Relaxed structures: InGaP2

In InGaP2, every P atom was replaced by N, As or Sb. Each began in the structure of InGaP2, and the atoms and the lattice relaxed within its symmetry.

InGaP2 (R3m), relaxed in revPBE+D3(BJ) (SIESTA):
{"group": "R3m", "cell": {"a": 4.01, "c": 19.762}, "sites": [["Ga", "3a", 0, 0, 0.5001], ["In", "3a", 0, 0, 0.9991], ["P", "3a", 0, 0, 0.3807], ["P", "3a", 0, 0, 0.8701]]}

InGaN2 (R3m), relaxed in revPBE+D3(BJ) (SIESTA):
{"group": "R3m", "cell": {"a": 3.38, "c": 16.711}, "sites": [["Ga", "3a", 0, 0, 0.4992], ["In", "3a", 0, 0, 0.9992], ["N", "3a", 0, 0, 0.3831], ["N", "3a", 0, 0, 0.8685]]}

InGaAs2 (R3m), relaxed in revPBE+D3(BJ) (SIESTA):
{"group": "R3m", "cell": {"a": 4.184, "c": 20.586}, "sites": [["As", "3a", 0, 0, 0.3802], ["As", "3a", 0, 0, 0.8704], ["Ga", "3a", 0, 0, 0.5002], ["In", "3a", 0, 0, 0.9992]]}

InGaSb2 (R3m), relaxed in revPBE+D3(BJ) (SIESTA):
{"group": "R3m", "cell": {"a": 4.487, "c": 22.071}, "sites": [["Ga", "3a", 0, 0, 0.5004], ["In", "3a", 0, 0, 0.9991], ["Sb", "3a", 0, 0, 0.3796], ["Sb", "3a", 0, 0, 0.8709]]}

InGaAs2 (R3m), held on the lattice of InGaP2, relaxed in revPBE+D3(BJ) (SIESTA):
{"group": "R3m", "cell": {"a": 4.01, "c": 19.761}, "sites": [["As", "3a", 0, 0, 0.3809], ["As", "3a", 0, 0, 0.8698], ["Ga", "3a", 0, 0, 0.501], ["In", "3a", 0, 0, 0.9983]]}
